Monoclinic Na5BiO5 from first principles

This crystal was derived from Ag5BiO5 (C2/m) by replacing Ag by Na.

The geometry is from r2SCAN (VASP, 520 eV cutoff) under symmetry constraints. Single-point runs followed with the hybrid HSE06 (VASP). Values from PBEsol (GPAW) and the machine-learned potential SevenNet-0 follow a separate relaxation.

Computing times, on virtual CPUs of a shared Intel Xeon server
Method | k-points | One run
r2SCAN (VASP) | 8×8×5 | not given
PBEsol (GPAW) | 8×8×5 | 4.3 min on 8 CPUs
HSE06 (VASP) | 4×4×3 | not given
SevenNet-0 | n/a | under 1 s on 1 CPU
One run is the wall time to compute the 11-atom cell from scratch, at fixed geometry with those k-points, plus any analysis of its bands, orbitals and charges, which differs between methods.

An atom moved by 0.8 Å as the cell relaxed, so its bonds may not be those that it was built with. Spin-orbit coupling is left out of the properties listed below, though the crystal holds Bi.

{"space_group": "C2/m (No. 12)", "abc_angstrom": [10.822, 4.527, 6.498], "angles": [90, 108.61, 90], "sites": [["O", "2d", 0, 0.5, 0.5], ["O", "4i", 0.1389, 0, 0.3372], ["O", "4i", 0.1501, 0, 0.8057], ["Na", "2a", 0, 0, 0], ["Na", "4i", 0.302, 0, 0.1716], ["Na", "4i", 0.3211, 0, 0.6423], ["Bi", "2c", 0, 0, 0.5]]}

Bi has 6 O at 2.10 to 2.26 Å.

Property | r2SCAN | HSE06 | PBEsol | SevenNet-0
Band gap (eV) | 1.51 | 2.42 | 1.11 | n/a
Formation energy (eV/atom) | −1.553 | n/a | −1.396 | −1.397
Volume per atom (Å³) | 13.71 | n/a | 13.89 | 14.43
Bulk modulus (GPa) | n/a | n/a | n/a | 58
Harmonic-mean electron mass (m_e) | 0.416 | n/a | 0.366 | n/a

In r2SCAN the gap is indirect; the valence edge is mainly O p; the conduction edge is mainly O p and Bi s.

At 0 K, SevenNet-0 finds no imaginary vibration at the zone centre.